Monoclinic ScNbP2Cl2 from first principles

This crystal was modelled from ScNbAs2Br2 (Pm; itself made from TiSe2 by substitution) by replacing As by P, then replacing Br by Cl.

Method
PBE+D3(BJ): plane-wave DFT (VASP), gave the structure

Computing times, on virtual CPUs of a shared server
Method | k-points | One run
PBE+D3(BJ) (VASP) | 4×7×4 | not given
r2SCAN (GPAW) | 4×7×4 | 91 s on 4 CPUs
HSE06 (Quantum ESPRESSO) | 2×4×2 | not given
One run is the wall time to compute the 6-atom cell from scratch, at fixed geometry with those k-points, plus any analysis of its bands, orbitals and charges, which differs between methods.

The cell's proportions changed by 33% as it relaxed. A machine-learned potential finds that this structure, once disturbed, distorts and gains at least 8 meV per atom. The formation energy's elemental references include orthorhombic P.

Structure
The crystal is monoclinic, Pm (No. 6), with a = 4.620 Å, b = 3.642 Å, c = 6.588 Å, β = 101.8°. Its sites are Sc 1a (0.928, 0, 0.959); P 1b (0.648, 1/2, 0.710), 1a (0.352, 0, 0.776); Cl 1a (0.760, 0, 0.321), 1b (0.234, 1/2, 0.189); Nb 1b (0.078, 1/2, 0.545). Sc has 3 Cl at 2.59 to 2.66 and 4 P at 2.50 to 2.69 Å; Nb has 3 Cl at 2.59 to 2.60 and 4 P at 2.46 to 2.63 Å.

Properties
Formation energy (eV/atom): PBE+D3(BJ) gives −1.093
Volume per atom (Å³): PBE+D3(BJ) gives 18.08
Bulk modulus (GPa): PBE+D3(BJ) gives 83
Highest TO phonon at Γ (cm⁻¹): PBE+D3(BJ) gives 402

It has no band gap in PBE+D3(BJ).

Stability
At 0 K, PBE+D3(BJ) finds no imaginary vibration at the zone centre.